Relaxed structures: K2SCl6

One point defect at a time was put into K2SCl6: Cl-on-S antisite; Cl vacancy. The perfect cell has 36 atoms. Its lattice was held, and the atoms relaxed.

K2SCl6 (Fm-3m), relaxed in r2SCAN (VASP):
{"group": "Fm-3m", "cell": {"a": 9.724}, "sites": [["Cl", "24e", 0, 0, 0.2388], ["K", "8c", 0.25, 0.25, 0.25], ["S", "4a", 0, 0, 0]]}

A neutral Cl-on-S antisite in K2SCl6 (Fm-3m), 36-atom cell, spin-polarized, relaxed in r2SCAN (VASP):
{"group": "P4/mmm", "cell": {"a": 9.724, "c": 9.724}, "sites": [["Cl", "1a", 0, 0, 0], ["Cl", "2g", 0, 0, 0.2834], ["Cl", "2h", 0.5, 0.5, 0.2387], ["Cl", "4i", 0, 0.5, 0.2603], ["Cl", "4l", 0, 0.2362, 0], ["Cl", "4m", 0, 0.2636, 0.5], ["Cl", "4n", 0.2608, 0.5, 0], ["Cl", "4o", 0.2389, 0.5, 0.5], ["K", "8r", 0.2469, 0.2469, 0.2563], ["S", "1c", 0.5, 0.5, 0], ["S", "2e", 0, 0.5, 0.5]]}

A neutral Cl-on-S antisite in K2SCl6 (Fm-3m), 36-atom cell, spin-polarized, relaxed in PBEsol (VASP):
{"group": "P4/mmm", "cell": {"a": 9.645, "c": 9.645}, "sites": [["Cl", "1a", 0, 0, 0], ["Cl", "2g", 0, 0, 0.2862], ["Cl", "2h", 0.5, 0.5, 0.2391], ["Cl", "4i", 0, 0.5, 0.2602], ["Cl", "4l", 0, 0.2365, 0], ["Cl", "4m", 0, 0.2626, 0.5], ["Cl", "4n", 0.2605, 0.5, 0], ["Cl", "4o", 0.239, 0.5, 0.5], ["K", "8r", 0.2462, 0.2462, 0.2564], ["S", "1c", 0.5, 0.5, 0], ["S", "2e", 0, 0.5, 0.5]]}

A neutral Cl vacancy in K2SCl6 (Fm-3m), 36-atom cell, spin-polarized, relaxed in r2SCAN (VASP):
{"group": "P4mm", "cell": {"a": 9.724, "c": 9.724}, "sites": [["Cl", "1a", 0, 0, 0.2362], ["Cl", "1a", 0, 0, 0.7581], ["Cl", "1b", 0.5, 0.5, 0.7501], ["Cl", "2c", 0, 0.5, 0.259], ["Cl", "2c", 0, 0.5, 0.7363], ["Cl", "4e", 0, 0.2389, 0.9922], ["Cl", "4e", 0, 0.2612, 0.4972], ["Cl", "4f", 0.2395, 0.5, 0.4924], ["Cl", "4f", 0.2632, 0.5, 0.0237], ["K", "4d", 0.2391, 0.2391, 0.2487], ["K", "4d", 0.2595, 0.2595, 0.7516], ["S", "1a", 0, 0, 0.9896], ["S", "1b", 0.5, 0.5, 0.0235], ["S", "2c", 0, 0.5, 0.4947]]}

A neutral Cl vacancy in K2SCl6 (Fm-3m), 36-atom cell, spin-polarized, relaxed in PBEsol (VASP):
{"group": "P4mm", "cell": {"a": 9.645, "c": 9.645}, "sites": [["Cl", "1a", 0, 0, 0.2357], ["Cl", "1a", 0, 0, 0.7568], ["Cl", "1b", 0.5, 0.5, 0.7484], ["Cl", "2c", 0, 0.5, 0.2582], ["Cl", "2c", 0, 0.5, 0.7364], ["Cl", "4e", 0, 0.2393, 0.992], ["Cl", "4e", 0, 0.2608, 0.4973], ["Cl", "4f", 0.2399, 0.5, 0.4933], ["Cl", "4f", 0.2627, 0.5, 0.0242], ["K", "4d", 0.2392, 0.2392, 0.249], ["K", "4d", 0.2598, 0.2598, 0.7512], ["S", "1a", 0, 0, 0.9897], ["S", "1b", 0.5, 0.5, 0.0227], ["S", "2c", 0, 0.5, 0.4951]]}
